In4GaAl3Sb8 (P-4m2)

The starting structure is that of InAlSb2 (P-4m2), with 1/4 of the Al replaced by Ga in one ordered arrangement.

Our DFT code relaxed the cell in r2SCAN, with our DFT code's soft PAW datasets, plane waves to 500 eV, Gaussian smearing of 0.02 eV. That geometry also served for the hybrid HSE06 (VASP).

Computing times, on virtual CPUs of a shared AMD EPYC server
Method | k-points | One run
r2SCAN (our DFT code) | 6×6×1 | 49 s on 2 CPUs
SCAN (VASP) | 6×6×1 | not given
TASK (VASP) | 6×6×1 | not given
HSE06 (VASP) | 3×3×1 | not given
M08-HX (VASP) | 3×3×1 | not given
One run is the wall time to compute the 16-atom cell from scratch, at fixed geometry with those k-points, plus any analysis of its bands, orbitals and charges, which differs between methods.

Spin-orbit coupling is left out of the properties listed below, though the crystal holds Sb. For the thermal conductivity, force constants were fitted to randomly displaced supercells, with k-meshes of their own, for the phonons' Boltzmann equation with three-phonon, four-phonon and isotope scattering. The crystal is perfect, ordered and at its 0 K volume, and conduction and scattering by electrons are left out. With r2SCAN or PBEsol, half of about 90 measured crystals came within a fifth and nine in ten within a factor of 2, not counting the softest and most anharmonic, for which no value is given. A random alloy can conduct several times less than an ordered one, and tens of times less if its masses differ widely. A learned potential lacks long-range dipole forces, and is typically 10 to 25% from DFT.

The crystal is tetragonal (P-4m2). Its primitive cell in extended XYZ format, in Å:
16
Lattice="4.494 0 0 0 4.494 0 0 0 25.4347" pbc="T T T"
Al 0 0 19.071
Al 0 0 0
Al 0 0 6.364
Ga 0 0 12.717
In 2.247 2.247 22.253
In 2.247 2.247 3.182
In 2.247 2.247 9.547
In 2.247 2.247 15.888
Sb 0 2.247 20.554
Sb 2.247 0 23.952
Sb 0 2.247 1.483
Sb 2.247 0 4.881
Sb 0 2.247 7.847
Sb 2.247 0 11.241
Sb 0 2.247 14.194
Sb 2.247 0 17.588

At 0 K, r2SCAN finds no imaginary vibration at the zone centre.

Method | Band gap (eV) | Formation energy (eV/atom) | Volume per atom (Å³) | Mean lattice thermal conductivity at 300 K (W/(m K))
r2SCAN | 0.66 | −0.239 | 32.11 | 13.9
HSE06 | 0.94 | n/a | n/a | n/a

In r2SCAN the gap is direct; the valence edge is mainly Sb p. M08-HX typically makes a semiconductor's gap 2.1 eV too wide. The hybrid M08-HX in the program VASP disagrees on the band gap, giving 3.16 eV. BLYP in the program VASP disagrees on the band gap, giving 0.00 eV.